Relaxed structures: TiNi7

One point defect at a time was put into TiNi7: Ti vacancy; Ti-on-Ni antisite (next to 12 Ni); Ni vacancy (next to 10 Ni and 2 Ti). The perfect cell has 32 atoms. Its lattice was held, and the atoms relaxed.

TiNi7 (Fm-3m), spin-polarized, relaxed in r2SCAN:
{"group": "Fm-3m", "cell": {"a": 7.058}, "sites": [["Ni", "4b", 0, 0, 0.5], ["Ni", "24d", 0, 0.25, 0.25], ["Ti", "4a", 0, 0, 0]]}

TiNi7 (Fm-3m), spin-polarized, relaxed in PBEsol:
{"group": "Fm-3m", "cell": {"a": 7.022}, "sites": [["Ni", "4b", 0, 0, 0.5], ["Ni", "24d", 0, 0.25, 0.25], ["Ti", "4a", 0, 0, 0]]}

A neutral Ti vacancy in TiNi7 (Fm-3m), 32-atom cell, spin-polarized, relaxed in r2SCAN:
{"group": "Pm-3m", "cell": {"a": 7.058}, "sites": [["Ni", "1b", 0.5, 0.5, 0.5], ["Ni", "3d", 0, 0, 0.5], ["Ni", "12i", 0, 0.2443, 0.2443], ["Ni", "12j", 0.2492, 0.2492, 0.5], ["Ti", "3c", 0, 0.5, 0.5]]}

A neutral Ti vacancy in TiNi7 (Fm-3m), 32-atom cell, spin-polarized, relaxed in PBEsol:
{"group": "Pm-3m", "cell": {"a": 7.022}, "sites": [["Ni", "1b", 0.5, 0.5, 0.5], ["Ni", "3d", 0, 0, 0.5], ["Ni", "12i", 0, 0.2451, 0.2451], ["Ni", "12j", 0.2489, 0.2489, 0.5], ["Ti", "3c", 0, 0.5, 0.5]]}

A neutral Ti-on-Ni antisite (next to 12 Ni) in TiNi7 (Fm-3m), 32-atom cell, spin-polarized, relaxed in r2SCAN:
{"group": "Pm-3m", "cell": {"a": 7.058}, "sites": [["Ni", "3d", 0, 0, 0.5], ["Ni", "12i", 0, 0.2492, 0.2492], ["Ni", "12j", 0.2476, 0.2476, 0.5], ["Ti", "1a", 0, 0, 0], ["Ti", "1b", 0.5, 0.5, 0.5], ["Ti", "3c", 0, 0.5, 0.5]]}

A neutral Ti-on-Ni antisite (next to 12 Ni) in TiNi7 (Fm-3m), 32-atom cell, spin-polarized, relaxed in PBEsol:
{"group": "Pm-3m", "cell": {"a": 7.022}, "sites": [["Ni", "3d", 0, 0, 0.5], ["Ni", "12i", 0, 0.2495, 0.2495], ["Ni", "12j", 0.2476, 0.2476, 0.5], ["Ti", "1a", 0, 0, 0], ["Ti", "1b", 0.5, 0.5, 0.5], ["Ti", "3c", 0, 0.5, 0.5]]}

A neutral Ni vacancy (next to 10 Ni and 2 Ti) in TiNi7 (Fm-3m), 32-atom cell, spin-polarized, relaxed in r2SCAN:
{"group": "Cmmm", "cell": {"a": 9.981, "b": 9.981, "c": 7.058}, "sites": [["Ni", "2a", 0, 0, 0], ["Ni", "2c", 0, 0.5, 0.5], ["Ni", "2d", 0, 0, 0.5], ["Ni", "4e", 0.25, 0.25, 0], ["Ni", "4f", 0.25, 0.25, 0.5], ["Ni", "4h", 0.2491, 0, 0.5], ["Ni", "4i", 0, 0.255, 0], ["Ni", "16r", 0.124, 0.3752, 0.2518], ["Ni", "16r", 0.1257, 0.1247, 0.2465], ["Ti", "4g", 0.2339, 0.5, 0], ["Ti", "4j", 0, 0.247, 0.5]]}

A neutral Ni vacancy (next to 10 Ni and 2 Ti) in TiNi7 (Fm-3m), 32-atom cell, spin-polarized, relaxed in PBEsol:
{"group": "Cmmm", "cell": {"a": 9.931, "b": 9.931, "c": 7.022}, "sites": [["Ni", "2a", 0, 0, 0], ["Ni", "2c", 0, 0.5, 0.5], ["Ni", "2d", 0, 0, 0.5], ["Ni", "4e", 0.25, 0.25, 0], ["Ni", "4f", 0.25, 0.25, 0.5], ["Ni", "4h", 0.2498, 0, 0.5], ["Ni", "4i", 0, 0.254, 0], ["Ni", "16r", 0.1238, 0.3754, 0.2506], ["Ni", "16r", 0.1257, 0.1247, 0.2466], ["Ti", "4g", 0.2344, 0.5, 0], ["Ti", "4j", 0, 0.2468, 0.5]]}
